NaCr2Pd3 (Imma)

The starting structure is that of NaPd3Si2 (Imm2), with Si replaced by Cr.

Method
VASP relaxed the atoms and the lattice in PBE, with PBE PAW potentials (Na_pv, Cr_pv, Pd), a 520 eV cutoff, Gaussian smearing of 0.1 eV and 5×4×3 k-points along the computed cell's own vectors. The spins are collinear and spin–orbit coupling is left out, so no moment has an orbital part. An atom's moment is the part within a sphere round it, so the atoms' moments needn't add up to the cell's. In a test, such moments on V to Ni lay typically 0.2 to 0.4 μB from measured ordered moments. In a test, a search of spin orders like the one below ended with antiparallel spins for three in four known antiferromagnets, and with parallel ones for seven in eight ferromagnets.

Computing times, on virtual CPUs of a shared server
Method | k-points | Work | Runs | Total CPU time
PBE (VASP) | 5×4×3 | 1 cell of 24 atoms, relaxed | 24 | 28 h
A total includes any relaxation, mostly from another method's geometry, and further runs for band edges, spin states, other properties or references, whose cells and meshes can differ.

The PBE formation energy is against the pure elements, each relaxed by the same method, and has no fitted corrections. In a test on known compounds, such values lay typically 0.05 eV per atom from measured enthalpies, and over 0.18 in one case of ten.

Structure
The crystal is orthorhombic (Imma). Its 24-atom cell in JSON:
{"lattice_angstrom": [[0.0, 0.0, -5.4842], [8.439, 0.0, 0.0], [0.0, -9.4303, 0.0]], "species": ["Na", "Na", "Na", "Na", "Cr", "Cr", "Cr", "Cr", "Cr", "Cr", "Cr", "Cr", "Pd", "Pd", "Pd", "Pd", "Pd", "Pd", "Pd", "Pd", "Pd", "Pd", "Pd", "Pd"], "fractional": [[0.9679, 0.0, 0.0], [0.5296, 0.0, 0.5], [0.4679, 0.5, 0.5], [0.0296, 0.5, 0.0], [0.535, 0.5, 0.1664], [0.9625, 0.5, 0.6664], [0.535, 0.5, 0.8336], [0.4625, 0.0, 0.8336], [0.035, 0.0, 0.6664], [0.4625, 0.0, 0.1664], [0.035, 0.0, 0.3336], [0.9625, 0.5, 0.3336], [0.2488, 0.2647, 0.75], [0.2488, 0.7353, 0.75], [0.7488, 0.2353, 0.75], [0.4988, 0.25, 0.0], [0.9988, 0.25, 0.5], [0.7488, 0.7647, 0.75], [0.7488, 0.7647, 0.25], [0.7488, 0.2353, 0.25], [0.2488, 0.7353, 0.25], [0.9988, 0.75, 0.5], [0.4988, 0.75, 0.0], [0.2488, 0.2647, 0.25]]}

Spin moments in μB, in the same order of atoms:
PBE: 0.00 0.00 0.00 0.00 3.43 3.43 −3.43 3.43 −3.43 −3.43 3.43 −3.43 0.00 0.00 0.00 0.00 0.00 0.00 0.00 0.00 0.00 0.00 0.00 0.00

Results
Net spin moment of the 24-atom cell: PBE gives 0.00 μB
Formation energy: PBE gives 0.147 eV/atom
Volume: PBE gives 18.19 Å³ per atom

In PBE the state given has antiparallel spins that cancel, and no gap or one of under 0.1 eV. Its spins started with sizes of 3 μB on Cr. The cell was doubled to hold this order. The crystal was first relaxed from a start with parallel spins, and two other patterns of signs were then tried at that geometry. The lower lay 102 meV per atom of Cr below the first state, so it was relaxed in its turn and is the one given. The first had no atom with a moment of 0.1 μB or more, with a net moment of 0.00 μB for this cell. An order that wasn't tried may lie lower. The relaxation kept the symmetry of the atoms and their starting spins. Any distortions of under 0.02 Å were then averaged out. The crystal started in the space group Imm2 and ended in Imma. That change may belong to this one state at 0 K, and need not be seen in a sample.

As the formation energy is positive, the crystal is unstable against its elements in this method.